Relaxed structures: Ag3Sb

Biaxial strain was applied to Ag3Sb in the (010) plane. Positive strain is tensile. The atoms and the rest of the lattice relaxed, so that the only stress is the imposed one.

Ag3Sb (Pmmn), -1% biaxial strain in the (010) plane, relaxed in PBE:
{"group": "Pmmn", "origin": 2, "cell": {"a": 4.852, "b": 6.109, "c": 5.332}, "sites": [["Ag", "2b", 0.25, 0.75, 0.3244], ["Ag", "4e", 0.25, 0.5014, 0.8442], ["Sb", "2a", 0.25, 0.25, 0.3335]]}

Ag3Sb (Pmmn), +1% biaxial strain in the (010) plane, relaxed in PBE:
{"group": "Pmmn", "origin": 2, "cell": {"a": 4.95, "b": 5.967, "c": 5.44}, "sites": [["Ag", "2b", 0.25, 0.75, 0.3237], ["Ag", "4e", 0.25, 0.5016, 0.8465], ["Sb", "2a", 0.25, 0.25, 0.3352]]}

Ag3Sb (Pmmn), +2% biaxial strain in the (010) plane, relaxed in PBE:
{"group": "Pmmn", "origin": 2, "cell": {"a": 4.999, "b": 5.91, "c": 5.494}, "sites": [["Ag", "2b", 0.25, 0.75, 0.3229], ["Ag", "4e", 0.25, 0.5016, 0.8472], ["Sb", "2a", 0.25, 0.25, 0.3354]]}

Ag3Sb (Pmmn), +2% biaxial strain in the (010) plane, other dimensions held, relaxed in PBE:
{"group": "Pmmn", "origin": 2, "cell": {"a": 4.999, "b": 6.033, "c": 5.494}, "sites": [["Ag", "2b", 0.25, 0.75, 0.3228], ["Ag", "4e", 0.25, 0.5018, 0.8473], ["Sb", "2a", 0.25, 0.25, 0.334]]}
